Computed properties of Ga7N3As3Sb (Imm2)

Ga7N3As3Sb was modelled from In7N3As3Sb (Imm2; itself made from InAs by substitution) by replacing In by Ga.

We optimised the atoms and lattice with plane-wave r2SCAN in VASP, keeping the symmetry. For comparison we relaxed it with PBEsol (VASP) and the machine-learned potential PET-OMAD-S.

Computing times, on virtual CPUs of a shared Intel Xeon server
Method | k-points | One run
r2SCAN (VASP) | 8×8×8 | 3.7 min on 16 CPUs
PBEsol (VASP) | 8×8×8 | 2.2 min on 12 CPUs
HSE06 (VASP) | 5×5×5 | 3.7 h on 16 CPUs
PET-OMAD-S | n/a | under 1 s on 1 CPU
One run is the wall time to compute the 14-atom cell from scratch, at fixed geometry with those k-points, plus any analysis of its bands, orbitals and charges, which differs between methods.

The crystal is orthorhombic, Imm2 (No. 44), with a = 3.678 Å, b = 3.729 Å, c = 36.629 Å. Its sites are N 2a (0, 0, 0.0123), 2a (0, 0, 0.5603), 2a (0, 0, 0.8608); As 2a (0, 0, 0.1284), 2a (0, 0, 0.7104), 2a (0, 0, 0.2925); Ga 2b (0, 1/2, 0.0364), 2b (1/2, 0, 0.0870), 2b (0, 1/2, 0.1690), 2b (1/2, 0, 0.2513), 2b (0, 1/2, 0.3335), 2b (1/2, 0, 0.3854), 2b (0, 1/2, 0.4858); Sb 2a (0, 0, 0.4367).

Formation energy (eV/atom): r2SCAN gives −0.173, PBEsol gives −0.106, PET-OMAD-S gives −0.124
Volume per atom (Å³): r2SCAN gives 17.94, PBEsol gives 17.86, PET-OMAD-S gives 17.77
Bulk modulus (GPa): PET-OMAD-S gives 92

It has no band gap in r2SCAN.

At 0 K, PET-OMAD-S finds it unstable, with imaginary vibration in a supercell of 56 atoms (down to 47i cm⁻¹).